Relaxed structures: YVO4

In YVO4, a fraction x of the V atoms was replaced by As. Every composition used one cell of 12 atoms with 2 of these sites, and the atoms and the lattice relaxed.

YVO4 (I41/amd), relaxed in WC (Quantum ESPRESSO):
{"group": "I4_1/amd", "origin": 2, "cell": {"a": 7.118, "c": 6.248}, "sites": [["O", "16h", 0, 0.0652, 0.7], ["V", "4a", 0, 0.25, 0.875], ["Y", "4b", 0, 0.25, 0.375]]}

YVO4 (I41/amd), relaxed in MS2 (VASP):
{"group": "I4_1/amd", "origin": 2, "cell": {"a": 7.143, "c": 6.3}, "sites": [["O", "16h", 0, 0.0649, 0.6999], ["V", "4a", 0, 0.25, 0.875], ["Y", "4b", 0, 0.25, 0.375]]}

Y2VAsO8 (I-4m2), relaxed in WC (Quantum ESPRESSO):
{"group": "I-4m2", "cell": {"a": 7.104, "c": 6.281}, "sites": [["As", "2b", 0, 0, 0.5], ["O", "8i", 0, 0.1831, 0.3211], ["O", "8i", 0, 0.316, 0.9258], ["V", "2d", 0, 0.5, 0.75], ["Y", "2a", 0, 0, 0], ["Y", "2c", 0, 0.5, 0.25]]}

Y2VAsO8 (I-4m2), relaxed in MS2 (VASP):
{"group": "I-4m2", "cell": {"a": 7.115, "c": 6.31}, "sites": [["As", "2b", 0, 0, 0.5], ["O", "8i", 0, 0.182, 0.3239], ["O", "8i", 0, 0.3154, 0.9264], ["V", "2d", 0, 0.5, 0.75], ["Y", "2a", 0, 0, 0], ["Y", "2c", 0, 0.5, 0.25]]}

Y2VAsO8 (I-4m2), relaxed in LDA (CP2K):
{"group": "I-4m2", "cell": {"a": 7.0, "c": 6.215}, "sites": [["As", "2b", 0, 0, 0.5], ["O", "8i", 0, 0.1826, 0.3218], ["O", "8i", 0, 0.3153, 0.9272], ["V", "2d", 0, 0.5, 0.75], ["Y", "2a", 0, 0, 0], ["Y", "2c", 0, 0.5, 0.25]]}

YAsO4 (I41/amd), relaxed in WC (Quantum ESPRESSO):
{"group": "I4_1/amd", "origin": 2, "cell": {"a": 7.09, "c": 6.311}, "sites": [["As", "4a", 0, 0.25, 0.875], ["O", "16h", 0, 0.0673, 0.6957], ["Y", "4b", 0, 0.25, 0.375]]}

YAsO4 (I41/amd), relaxed in LDA (CP2K):
{"group": "I4_1/amd", "origin": 2, "cell": {"a": 6.974, "c": 6.233}, "sites": [["As", "4a", 0, 0.25, 0.875], ["O", "16h", 0, 0.0677, 0.696], ["Y", "4b", 0, 0.25, 0.375]]}
